Relaxed structures: Ba3Ge4

One point defect at a time was put into Ba3Ge4: Ge vacancy (site 1 of 4); Ba vacancy (site 2 of 5); Ge interstitial. The perfect cell has 28 atoms. Its lattice was held, and the atoms relaxed.

Ba3Ge4 (Cmmm), relaxed in PBEsol (GPAW):
{"group": "Cmmm", "cell": {"a": 11.66, "b": 12.125, "c": 12.026}, "sites": [["Ba", "4g", 0.1628, 0.5, 0], ["Ba", "4j", 0, 0.16, 0.5], ["Ba", "4k", 0, 0, 0.1592], ["Ba", "4l", 0, 0.5, 0.3254], ["Ba", "8m", 0.25, 0.25, 0.2572], ["Ge", "8n", 0, 0.2964, 0.1354], ["Ge", "8o", 0.1982, 0, 0.3485], ["Ge", "8p", 0.1423, 0.2014, 0], ["Ge", "8q", 0.1949, 0.391, 0.5]]}

A neutral Ge vacancy (site 1 of 4) in Ba3Ge4 (Cmmm), 28-atom cell, relaxed in PBEsol (GPAW):
27
Lattice="5.83 -6.0627 0 5.83 6.0627 0 0 0 12.0263" pbc="T T T"
Ge 4.17 -3.585 0.028
Ge 7.443 -3.63 0.012
Ge 4.17 3.585 0.028
Ge 7.443 3.63 0.012
Ge 5.841 -2.477 1.694
Ge 5.841 2.477 1.694
Ba 11.655 0 1.899
Ba 2.907 -3.018 3.12
Ba 2.907 3.018 3.12
Ba 5.822 0 3.987
Ge 2.225 0 4.23
Ge 8.266 -1.314 5.91
Ge 8.266 1.314 5.91
Ge 3.533 -1.306 6.027
Ge 3.533 1.306 6.027
Ba 5.856 -4.031 6.102
Ba 5.856 4.031 6.102
Ge 9.354 0 7.777
Ge 2.291 0 7.853
Ba 5.882 0 8.039
Ba 8.732 -3.024 8.928
Ba 8.732 3.024 8.928
Ba 11.625 0 10.101
Ge 5.815 -2.514 10.34
Ge 5.815 2.514 10.34
Ba 7.652 0 11.922
Ba 3.92 0 12.021

A neutral Ba vacancy (site 2 of 5) in Ba3Ge4 (Cmmm), 28-atom cell, relaxed in PBEsol (GPAW):
{"group": "Cmm2", "cell": {"a": 11.66, "b": 12.125, "c": 12.026}, "sites": [["Ba", "2a", 0, 0, 0.1595], ["Ba", "2a", 0, 0, 0.8434], ["Ba", "2b", 0, 0.5, 0.3214], ["Ba", "4c", 0.25, 0.25, 0.2605], ["Ba", "4c", 0.25, 0.25, 0.7411], ["Ba", "4d", 0.162, 0.5, 0.984], ["Ba", "4e", 0, 0.1581, 0.5013], ["Ge", "4d", 0.1956, 0, 0.6525], ["Ge", "4d", 0.199, 0, 0.3504], ["Ge", "4e", 0, 0.2943, 0.877], ["Ge", "4e", 0, 0.3034, 0.1195], ["Ge", "8f", 0.1479, 0.1956, 0.0027], ["Ge", "8f", 0.1911, 0.3941, 0.5044]]}

A neutral Ge interstitial in Ba3Ge4 (Cmmm), 28-atom cell, relaxed in PBEsol (GPAW):
29
Lattice="5.83 -6.0627 0 5.83 6.0627 0 0 0 12.0263" pbc="T T T"
Ba 7.774 0.105 0.034
Ba 3.962 0.105 0.488
Ge 5.868 -2.375 1.518
Ge 5.868 2.586 1.518
Ba 5.809 -5.959 1.859
Ba 2.906 -2.948 3.066
Ba 8.736 -2.905 3.066
Ba 5.874 0.105 3.86
Ge 2.407 0.104 4.036
Ge 9.315 0.105 4.125
Ba 5.793 -4.001 5.871
Ge 3.559 -1.235 5.896
Ge 3.559 1.444 5.895
Ba 5.793 4.21 5.87
Ge 8.096 -1.218 5.979
Ge 8.096 1.427 5.978
Ge 2.083 0.105 7.542
Ge 9.39 0.105 7.754
Ba 5.828 0.105 8.121
Ba 2.873 -2.954 8.877
Ba 8.704 -2.901 8.878
Ge 3.102 0.104 9.724
Ba 5.755 -5.958 10.143
Ge 5.833 -2.254 10.606
Ge 5.833 2.463 10.606
Ge 7.562 -3.67 11.991
Ge 4.108 -3.504 12.019
Ge 4.107 3.712 12.019
Ge 7.563 3.878 11.99
